Relaxed structures: TaNb2P3

Shear strain was applied to TaNb2P3 between [010] and [001]. The strain is the decrease of the right angle between them, in hundredths of a radian. Indices refer to the conventional cell of the ordered crystal (Fdd2). On the tetragonal axes of the simpler crystal in which Nb and Ta aren't told apart, [001] is of the type <001> and [010] is of the type <110>. Only the atoms relaxed in the strained cells.

TaNb2P3 (Fdd2), +1.5% shear strain between [010] and [001], relaxed in r2SCAN (VASP):
{"group": "Cc", "cell": {"a": 11.429, "b": 4.713, "c": 9.023, "beta": 128.43}, "sites": [["Nb", "4a", 0.0417, 0.1272, 0.3328], ["Nb", "4a", 0.2083, 0.3731, 0.1659], ["P", "4a", 0.1257, 0.127, 0.6674], ["P", "4a", 0.2929, 0.3732, 0.5007], ["P", "4a", 0.4589, 0.1264, 0.3338], ["Ta", "4a", 0.3747, 0.1272, 0.9993]]}

TaNb2P3 (Fdd2), +1.5% shear strain between [010] and [001], relaxed in PBE (VASP):
{"group": "Cc", "cell": {"a": 11.422, "b": 4.725, "c": 9.036, "beta": 128.34}, "sites": [["Nb", "4a", 0.0419, 0.1268, 0.334], ["Nb", "4a", 0.2085, 0.3725, 0.1673], ["P", "4a", 0.1241, 0.3732, 0.8327], ["P", "4a", 0.2907, 0.127, 0.666], ["P", "4a", 0.4572, 0.373, 0.4993], ["Ta", "4a", 0.3755, 0.1272, 0.0007]]}

TaNb2P3 (Fdd2), +3% shear strain between [010] and [001], relaxed in r2SCAN (VASP):
{"group": "Cc", "cell": {"a": 11.43, "b": 4.713, "c": 8.957, "beta": 127.91}, "sites": [["Nb", "4a", 0.0414, 0.1292, 0.3323], ["Nb", "4a", 0.208, 0.3711, 0.1654], ["P", "4a", 0.126, 0.1288, 0.668], ["P", "4a", 0.2932, 0.3713, 0.5012], ["P", "4a", 0.4592, 0.1281, 0.3344], ["Ta", "4a", 0.3744, 0.1292, 0.9987]]}

TaNb2P3 (Fdd2), +3% shear strain between [010] and [001], relaxed in PBE (VASP):
{"group": "Cc", "cell": {"a": 11.423, "b": 4.725, "c": 8.969, "beta": 127.82}, "sites": [["Nb", "4a", 0.0421, 0.1288, 0.3345], ["Nb", "4a", 0.2088, 0.3705, 0.1678], ["P", "4a", 0.1239, 0.3713, 0.8322], ["P", "4a", 0.2905, 0.1289, 0.6654], ["P", "4a", 0.4569, 0.371, 0.4987], ["Ta", "4a", 0.3758, 0.1294, 0.0013]]}

TaNb2P3 (Fdd2), +4.5% shear strain between [010] and [001], relaxed in r2SCAN (VASP):
{"group": "Cc", "cell": {"a": 11.432, "b": 4.713, "c": 8.89, "beta": 127.38}, "sites": [["Nb", "4a", 0.0411, 0.1311, 0.3318], ["Nb", "4a", 0.2078, 0.3692, 0.1648], ["P", "4a", 0.1262, 0.1305, 0.6685], ["P", "4a", 0.2934, 0.3695, 0.5018], ["P", "4a", 0.4595, 0.1299, 0.3349], ["Ta", "4a", 0.3741, 0.1313, 0.9982]]}

TaNb2P3 (Fdd2), +4.5% shear strain between [010] and [001], relaxed in PBE (VASP):
{"group": "Cc", "cell": {"a": 11.425, "b": 4.725, "c": 8.902, "beta": 127.29}, "sites": [["Nb", "4a", 0.0423, 0.1308, 0.3351], ["Nb", "4a", 0.2091, 0.3685, 0.1684], ["P", "4a", 0.1236, 0.3694, 0.8316], ["P", "4a", 0.2902, 0.1309, 0.6649], ["P", "4a", 0.4566, 0.369, 0.4982], ["Ta", "4a", 0.376, 0.1314, 0.0019]]}
